Relaxed structures: AlGaMgO4

Hydrostatic pressure was applied to AlGaMgO4. The atoms and the lattice relaxed at each pressure.

AlGaMgO4 (R3m), relaxed in vdW-DF-C09 (SIESTA):
{"group": "R3m", "cell": {"a": 3.168, "c": 25.368}, "sites": [["Al", "3a", 0, 0, 0.0035], ["Ga", "3a", 0, 0, 0.785], ["Mg", "3a", 0, 0, 0.2223], ["O", "3a", 0, 0, 0.1188], ["O", "3a", 0, 0, 0.3006], ["O", "3a", 0, 0, 0.7057], ["O", "3a", 0, 0, 0.8642]]}

AlGaMgO4 (R3m), at 3 GPa, relaxed in PBEsol (VASP):
{"group": "R3m", "cell": {"a": 3.131, "c": 25.159}, "sites": [["Al", "3a", 0, 0, 0.9967], ["Ga", "3a", 0, 0, 0.2149], ["Mg", "3a", 0, 0, 0.7775], ["O", "3a", 0, 0, 0.1358], ["O", "3a", 0, 0, 0.2944], ["O", "3a", 0, 0, 0.6995], ["O", "3a", 0, 0, 0.8812]]}

AlGaMgO4 (R3m), at 3 GPa, relaxed in r2SCAN (VASP):
{"group": "R3m", "cell": {"a": 3.124, "c": 25.144}, "sites": [["Al", "3a", 0, 0, 0.0031], ["Ga", "3a", 0, 0, 0.7851], ["Mg", "3a", 0, 0, 0.2225], ["O", "3a", 0, 0, 0.119], ["O", "3a", 0, 0, 0.3004], ["O", "3a", 0, 0, 0.7056], ["O", "3a", 0, 0, 0.8644]]}

AlGaMgO4 (R3m), at 6 GPa, relaxed in PBEsol (VASP):
{"group": "R3m", "cell": {"a": 3.117, "c": 25.007}, "sites": [["Al", "3a", 0, 0, 0.9967], ["Ga", "3a", 0, 0, 0.2149], ["Mg", "3a", 0, 0, 0.7775], ["O", "3a", 0, 0, 0.1357], ["O", "3a", 0, 0, 0.2944], ["O", "3a", 0, 0, 0.6995], ["O", "3a", 0, 0, 0.8812]]}

AlGaMgO4 (R3m), at 6 GPa, relaxed in r2SCAN (VASP):
{"group": "R3m", "cell": {"a": 3.111, "c": 24.995}, "sites": [["Al", "3a", 0, 0, 0.997], ["Ga", "3a", 0, 0, 0.2149], ["Mg", "3a", 0, 0, 0.7776], ["O", "3a", 0, 0, 0.1355], ["O", "3a", 0, 0, 0.2945], ["O", "3a", 0, 0, 0.6997], ["O", "3a", 0, 0, 0.8809]]}

AlGaMgO4 (R3m), at 9 GPa, relaxed in PBEsol (VASP):
{"group": "R3m", "cell": {"a": 3.104, "c": 24.864}, "sites": [["Al", "3a", 0, 0, 0.9968], ["Ga", "3a", 0, 0, 0.2149], ["Mg", "3a", 0, 0, 0.7776], ["O", "3a", 0, 0, 0.1356], ["O", "3a", 0, 0, 0.2944], ["O", "3a", 0, 0, 0.6996], ["O", "3a", 0, 0, 0.8811]]}

AlGaMgO4 (R3m), at 9 GPa, relaxed in r2SCAN (VASP):
{"group": "R3m", "cell": {"a": 3.099, "c": 24.856}, "sites": [["Al", "3a", 0, 0, 0.9971], ["Ga", "3a", 0, 0, 0.2149], ["Mg", "3a", 0, 0, 0.7776], ["O", "3a", 0, 0, 0.1353], ["O", "3a", 0, 0, 0.2945], ["O", "3a", 0, 0, 0.6998], ["O", "3a", 0, 0, 0.8808]]}

AlGaMgO4 (R3m), at 9 GPa, relaxed in vdW-DF-C09 (SIESTA):
{"group": "R3m", "cell": {"a": 3.125, "c": 24.903}, "sites": [["Al", "3a", 0, 0, 0.0031], ["Ga", "3a", 0, 0, 0.785], ["Mg", "3a", 0, 0, 0.2223], ["O", "3a", 0, 0, 0.1191], ["O", "3a", 0, 0, 0.3004], ["O", "3a", 0, 0, 0.7055], ["O", "3a", 0, 0, 0.8646]]}
